Relaxed structures: Ge9Si

Shear strain was applied to Ge9Si between [001] and [100]. The strain is the decrease of the right angle between them, in hundredths of a radian. Indices refer to the conventional cell of the ordered crystal (I-4m2). On the cubic axes of the simpler crystal in which Si and Ge aren't told apart, [001] is of the type <100> and [100] is of the type <110>. Only the atoms relaxed in the strained cells.

Ge9Si (I-4m2), +1.2% shear strain between [001] and [100], relaxed in PBEsol:
{"group": "Cm", "cell": {"a": 28.341, "b": 3.999, "c": 3.999, "beta": 97.42}, "sites": [["Ge", "2a", 0.0504, 0, 0.5493], ["Ge", "2a", 0.1008, 0.5, 0.6019], ["Ge", "2a", 0.1512, 0.5, 0.1501], ["Ge", "2a", 0.2018, 0, 0.2033], ["Ge", "2a", 0.2982, 0.5, 0.799], ["Ge", "2a", 0.3488, 0.5, 0.3473], ["Ge", "2a", 0.3992, 0, 0.4001], ["Ge", "2a", 0.4496, 0, 0.9483], ["Ge", "2a", 0.5, 0.5, 0.0011], ["Si", "2a", 0.25, 0, 0.7495]]}

Ge9Si (I-4m2), +2.4% shear strain between [001] and [100], relaxed in PBEsol:
{"group": "Cm", "cell": {"a": 28.295, "b": 3.999, "c": 3.999, "beta": 96.75}, "sites": [["Ge", "2a", 0.0504, 0, 0.5481], ["Ge", "2a", 0.1008, 0.5, 0.6033], ["Ge", "2a", 0.1512, 0.5, 0.1491], ["Ge", "2a", 0.2018, 0, 0.2048], ["Ge", "2a", 0.2982, 0.5, 0.7999], ["Ge", "2a", 0.3488, 0.5, 0.3457], ["Ge", "2a", 0.3991, 0, 0.4012], ["Ge", "2a", 0.4496, 0, 0.947], ["Ge", "2a", 0.5, 0.5, 0.0022], ["Si", "2a", 0.25, 0, 0.7487]]}

Ge9Si (I-4m2), +3.6% shear strain between [001] and [100], relaxed in PBEsol:
{"group": "Cm", "cell": {"a": 28.25, "b": 3.999, "c": 3.999, "beta": 96.07}, "sites": [["Ge", "2a", 0.0505, 0, 0.547], ["Ge", "2a", 0.1008, 0.5, 0.6045], ["Ge", "2a", 0.1512, 0.5, 0.148], ["Ge", "2a", 0.2018, 0, 0.2063], ["Ge", "2a", 0.2982, 0.5, 0.8007], ["Ge", "2a", 0.3488, 0.5, 0.3442], ["Ge", "2a", 0.3991, 0, 0.4022], ["Ge", "2a", 0.4496, 0, 0.9458], ["Ge", "2a", 0.5, 0.5, 0.0033], ["Si", "2a", 0.25, 0, 0.7481]]}
